Computed properties of In3GaAl6As6Sb4 (C2)

This crystal was modelled from Ga2Al3As3Sb2 (I-4m2; itself made from AlAs by substitution) by replacing 75% of the Ga by In in an ordered pattern.

We optimised the atoms and lattice with plane-wave HSE06 in VASP, keeping the symmetry. For comparison we relaxed it with r2SCAN (VASP) and the machine-learned potential PET-OMat-S+D3(BJ).

Computing times, on virtual CPUs of a shared Intel Xeon server
Method | k-points | One run
HSE06 (VASP) | 2×2×2 | 5.5 min on 12 CPUs
r2SCAN (VASP) | 4×3×3 | 4.2 min on 4 CPUs
PET-OMat-S+D3(BJ) | n/a | under 1 s on 1 CPU
One run is the wall time to compute the 20-atom cell from scratch, at fixed geometry with those k-points, plus any analysis of its bands, orbitals and charges, which differs between methods. Semilocal runs correct the energies, forces and stresses of HSE06 (VASP) for a coarse k-mesh, and a single run's time leaves them out.

Spin-orbit coupling is left out of the properties listed below, though the crystal holds Sb. The HSE06 k-mesh is coarse, which can put its gap about 0.1 eV off.

data_In3GaAl6As6Sb4
_symmetry_space_group_name_H-M 'C2'
_symmetry_Int_Tables_number 5
_cell_length_a 5.999
_cell_length_b 29.993
_cell_length_c 5.999
_cell_angle_alpha 90
_cell_angle_beta 90
_cell_angle_gamma 90
loop_
_atom_site_label
_atom_site_fract_x
_atom_site_fract_y
_atom_site_fract_z
Al1 0 0.8959 0
Al2 0 0.395 0.5
Al3 0 0.4999 0
Al4 0 0.0015 0.5
Al5 0 0.6059 0.5
Al6 0 0.106 0
In1 0 0.7989 0.5
In2 0 0.2987 0
In3 0 0.6991 0
Ga1 0 0.199 0.5
As1 0.2515 0.3512 0.2478
As2 0.2391 0.1505 0.261
As3 0.2389 0.247 0.7385
Sb1 0.2506 0.4481 0.7478
Sb2 0.2474 0.5533 0.247

Property | HSE06 | r2SCAN | PET-OMat-S+D3(BJ)
Band gap (eV) | 1.39 | 1.08 | n/a
Formation energy (eV/atom) | −0.381 | −0.371 | −0.167
Volume per atom (Å³) | 26.98 | 27.10 | 26.95
Bulk modulus (GPa) | n/a | n/a | 58

In HSE06 the gap is direct in this ordered cell; the valence edge is mainly Sb p and As p. PBEsol in the program GPAW disagrees on the band gap, giving 0.66 eV.

At 0 K, PET-OMat-S+D3(BJ) finds no imaginary vibration in a supercell of 80 atoms.